Relaxed structures: Y2Sc5InN8

The amount of Ti in Y2Sc5InN8 was varied, by putting it in place of one Sc atom (site 2 of 4) in cells of 32 and 16 atoms. In each cell the atoms and the lattice relaxed.

Y2Sc5InN8 (C222), relaxed in LDA (CP2K):
{"group": "C222", "cell": {"a": 6.462, "b": 9.097, "c": 6.467}, "sites": [["In", "2d", 0, 0, 0.5], ["N", "4g", 0, 0.2461, 0], ["N", "4h", 0, 0.2614, 0.5], ["N", "8l", 0.2437, 0.4919, 0.2412], ["Sc", "2a", 0, 0, 0], ["Sc", "2b", 0, 0.5, 0], ["Sc", "2c", 0, 0.5, 0.5], ["Sc", "4k", 0.25, 0.25, 0.2461], ["Y", "4k", 0.25, 0.25, 0.7486]]}

Ti substituting for Sc (site 2 of 4) in Y2Sc5InN8 (C222), 10% Ti, relaxed in r2SCAN (VASP):
32
Lattice="-6.5464 0.0046 0 3.2764 -4.5919 6.5524 3.27 4.5874 6.5524" pbc="T T T"
N -1.672 -0.077 1.6
N -4.881 0.087 1.583
N -3.31 -2.226 3.325
Sc -3.278 -0.013 3.282
In -0.011 -0.006 3.271
N -3.291 2.222 3.267
Y -1.635 -2.294 4.901
N 1.661 -0.149 4.95
Sc -1.638 2.296 4.938
Y 1.635 2.294 4.907
Ti 1.638 -2.296 5.008
N -1.671 0.074 4.956
N 0.085 -2.278 6.477
N 3.191 -2.313 6.477
Sc 0.001 0.001 6.546
Sc -3.273 0.004 6.551
N 0.006 2.271 6.555
N 3.264 2.316 6.555
Sc -0.004 4.587 6.551
N -1.666 -0.082 8.135
Sc -1.635 -2.294 8.199
Y 1.638 -2.296 8.2
N 1.672 0.077 8.152
Y -1.638 2.296 8.22
Sc 1.635 2.294 8.16
N 3.291 -2.222 9.819
In 0.011 0.006 9.823
Sc 3.278 0.013 9.834
N 3.31 2.226 9.878
N 1.671 -0.074 11.509
N 4.885 0.145 11.502
Sc -0.001 -0.001 13.098

Ti substituting for Sc (site 2 of 4) in Y2Sc5InN8 (C222), 10% Ti, relaxed in PBEsol (Quantum ESPRESSO):
32
Lattice="-6.4909 0.0052 0 3.2491 -4.5548 6.498 3.2418 4.5497 6.498" pbc="T T T"
N -1.662 -0.077 1.579
N -4.835 0.087 1.563
In -0.012 -0.004 3.243
N -3.264 2.192 3.238
N -3.282 -2.198 3.3
Sc -3.251 -0.011 3.256
Y -1.621 -2.275 4.861
N 1.65 -0.147 4.913
N -1.661 0.074 4.921
Sc -1.625 2.277 4.901
Y 1.621 2.275 4.866
Ti 1.625 -2.277 4.97
N 0.086 -2.257 6.423
N 3.163 -2.297 6.423
Sc -3.245 0.006 6.497
Sc 0.002 0.002 6.491
N 0.004 2.248 6.501
N 3.237 2.301 6.501
Sc -0.004 4.549 6.497
Sc -1.621 -2.275 8.128
Y 1.625 -2.277 8.134
N -1.656 -0.082 8.061
N 1.662 0.077 8.077
Sc 1.621 2.275 8.092
Y -1.625 2.277 8.153
N 3.264 -2.192 9.736
In 0.012 0.004 9.741
Sc 3.251 0.011 9.754
N 3.282 2.198 9.798
N 1.661 -0.074 11.419
N 4.841 0.142 11.411
Sc -0.002 -0.002 12.989

Ti substituting for Sc (site 2 of 4) in Y2Sc5InN8 (C222), 10% Ti, relaxed in LDA (CP2K):
32
Lattice="-6.4402 0.0058 0 3.2242 -4.5212 6.4478 3.216 4.5154 6.4478" pbc="T T T"
N -4.795 0.087 1.546
N -1.653 -0.076 1.563
Sc -3.227 -0.01 3.231
In -0.013 -0.002 3.216
N -3.239 2.169 3.213
N -3.259 -2.176 3.277
Y -1.608 -2.258 4.824
Y 1.608 2.258 4.828
Ti 1.612 -2.261 4.931
N 1.64 -0.147 4.878
N -1.651 0.074 4.887
Sc -1.612 2.261 4.864
N 3.139 -2.282 6.374
N 0.086 -2.239 6.374
Sc 0.002 0.002 6.44
Sc 3.22 0 6.447
Sc -0.004 4.515 6.447
N 0.004 2.229 6.451
N 3.212 2.286 6.451
N -1.645 -0.081 7.994
N 1.653 0.076 8.01
Sc 1.608 2.258 8.03
Sc -1.608 -2.258 8.06
Y 1.612 -2.261 8.071
Y -1.612 2.261 8.09
N 3.239 -2.169 9.661
In 0.013 0.002 9.664
Sc 3.227 0.01 9.679
N 3.259 2.176 9.725
N 1.651 -0.074 11.335
N 4.8 0.141 11.326
Sc -0.002 -0.002 12.888

Ti substituting for Sc (site 2 of 4) in Y2Sc5InN8 (C222), 20% Ti, relaxed in r2SCAN (VASP):
16
Lattice="3.2673 -4.5734 0 3.2537 4.5637 0 0 0 6.5283" pbc="T T T"
N 4.86 -0.091 1.587
N 1.662 0.082 1.587
Sc 1.627 2.282 1.62
Y 1.634 -2.287 1.657
N 3.236 -2.228 3.307
In 0 0 3.251
Sc 3.261 -0.005 3.272
N 3.285 2.218 3.307
N 1.656 -0.143 4.929
N 4.865 0.134 4.929
Y 1.627 2.282 4.885
Ti 1.634 -2.287 4.976
N 3.202 -2.305 6.469
Sc 0 0 6.513
Sc 3.261 -0.005 6.525
N 3.319 2.296 6.469

Ti substituting for Sc (site 2 of 4) in Y2Sc5InN8 (C222), 20% Ti, relaxed in PBEsol (Quantum ESPRESSO):
16
Lattice="3.2401 -4.537 0 3.2249 4.5262 0 0 0 6.4726" pbc="T T T"
Y 1.62 -2.269 1.644
N 4.813 -0.092 1.566
N 1.651 0.082 1.566
Sc 1.612 2.263 1.605
In 0 0 3.221
Sc 3.232 -0.005 3.245
N 3.207 -2.2 3.281
N 3.258 2.19 3.281
Y 1.612 2.263 4.843
Ti 1.62 -2.269 4.937
N 1.646 -0.142 4.891
N 4.819 0.131 4.891
N 3.173 -2.29 6.414
N 3.292 2.279 6.414
Sc 0 0 6.457
Sc 3.232 -0.005 6.469

Ti substituting for Sc (site 2 of 4) in Y2Sc5InN8 (C222), 20% Ti, relaxed in LDA (CP2K):
16
Lattice="3.2159 -4.5039 0 3.1989 4.4919 0 0 0 6.4229" pbc="T T T"
N 4.773 -0.093 1.549
N 1.642 0.081 1.549
Y 1.608 -2.252 1.632
Sc 1.599 2.246 1.59
In 0 0 3.194
Sc 3.207 -0.006 3.222
N 3.181 -2.178 3.258
N 3.234 2.166 3.258
Y 1.599 2.246 4.806
Ti 1.608 -2.252 4.9
N 1.636 -0.141 4.857
N 4.779 0.129 4.857
N 3.148 -2.275 6.364
Sc 0 0 6.406
Sc 3.207 -0.006 6.42
N 3.267 2.263 6.364
